Relaxed structures: TaNb2N3

In TaNb2N3, every Nb atom was replaced by Ti, V, Hf or W. Each began in the structure of TaNb2N3, and the atoms and the lattice relaxed within its symmetry.

TaNb2N3 (Cm), relaxed in r2SCAN (VASP):
{"group": "Cm", "cell": {"a": 7.7, "b": 2.949, "c": 5.864, "beta": 102.12}, "sites": [["N", "2a", 0.1117, 0, 0.7806], ["N", "2a", 0.2779, 0.5, 0.4424], ["N", "2a", 0.4437, 0, 0.1103], ["Nb", "2a", 0.0559, 0, 0.3893], ["Nb", "2a", 0.3889, 0, 0.7212], ["Ta", "2a", 0.2219, 0.5, 0.0562]]}

TaTi2N3 (Cm), relaxed in PBEsol (VASP):
{"group": "Cm", "cell": {"a": 7.433, "b": 2.894, "c": 5.704, "beta": 103.77}, "sites": [["N", "2a", 0.1102, 0, 0.7762], ["N", "2a", 0.2786, 0.5, 0.4461], ["N", "2a", 0.4443, 0, 0.111], ["Ta", "2a", 0.2212, 0.5, 0.0571], ["Ti", "2a", 0.0596, 0, 0.3924], ["Ti", "2a", 0.386, 0, 0.7173]]}

TaV2N3 (Cm), relaxed in PBEsol (VASP):
{"group": "Cm", "cell": {"a": 7.271, "b": 2.81, "c": 5.541, "beta": 102.45}, "sites": [["N", "2a", 0.1065, 0, 0.7688], ["N", "2a", 0.2795, 0.5, 0.4504], ["N", "2a", 0.4472, 0, 0.1164], ["Ta", "2a", 0.2218, 0.5, 0.0564], ["V", "2a", 0.057, 0, 0.3953], ["V", "2a", 0.3881, 0, 0.7126]]}

TaHf2N3 (Cm), relaxed in r2SCAN (VASP):
{"group": "Cm", "cell": {"a": 7.794, "b": 3.027, "c": 6.011, "beta": 103.35}, "sites": [["Hf", "2a", 0.0596, 0, 0.3796], ["Hf", "2a", 0.3855, 0, 0.7313], ["N", "2a", 0.112, 0, 0.7806], ["N", "2a", 0.2793, 0.5, 0.4421], ["N", "2a", 0.442, 0, 0.1117], ["Ta", "2a", 0.2217, 0.5, 0.0547]]}

TaHf2N3 (Cm), relaxed in PBEsol (VASP):
{"group": "Cm", "cell": {"a": 7.753, "b": 3.007, "c": 5.972, "beta": 103.29}, "sites": [["Hf", "2a", 0.058, 0, 0.3826], ["Hf", "2a", 0.3871, 0, 0.7278], ["N", "2a", 0.1131, 0, 0.7836], ["N", "2a", 0.2789, 0.5, 0.4405], ["N", "2a", 0.4414, 0, 0.1098], ["Ta", "2a", 0.2215, 0.5, 0.0557]]}

TaW2N3 (Cm), relaxed in PBEsol (VASP):
{"group": "Cm", "cell": {"a": 7.595, "b": 2.876, "c": 5.749, "beta": 100.97}, "sites": [["N", "2a", 0.1141, 0, 0.7793], ["N", "2a", 0.2738, 0.5, 0.4419], ["N", "2a", 0.4455, 0, 0.1119], ["Ta", "2a", 0.2223, 0.5, 0.0554], ["W", "2a", 0.0542, 0, 0.3919], ["W", "2a", 0.3902, 0, 0.7196]]}

TaW2N3 (Cm), held on the lattice of TaNb2N3, relaxed in r2SCAN (VASP):
{"group": "Cm", "cell": {"a": 7.7, "b": 2.948, "c": 5.864, "beta": 102.12}, "sites": [["N", "2a", 0.1141, 0, 0.7806], ["N", "2a", 0.2739, 0.5, 0.4403], ["N", "2a", 0.4453, 0, 0.1121], ["Ta", "2a", 0.222, 0.5, 0.0552], ["W", "2a", 0.0555, 0, 0.3919], ["W", "2a", 0.3892, 0, 0.7198]]}

TaW2N3 (Cm), held on the lattice of TaNb2N3, relaxed in PBEsol (VASP):
{"group": "Cm", "cell": {"a": 7.651, "b": 2.931, "c": 5.829, "beta": 102.16}, "sites": [["N", "2a", 0.1135, 0, 0.7795], ["N", "2a", 0.2744, 0.5, 0.4413], ["N", "2a", 0.4455, 0, 0.1121], ["Ta", "2a", 0.2221, 0.5, 0.0553], ["W", "2a", 0.0552, 0, 0.392], ["W", "2a", 0.3893, 0, 0.7198]]}
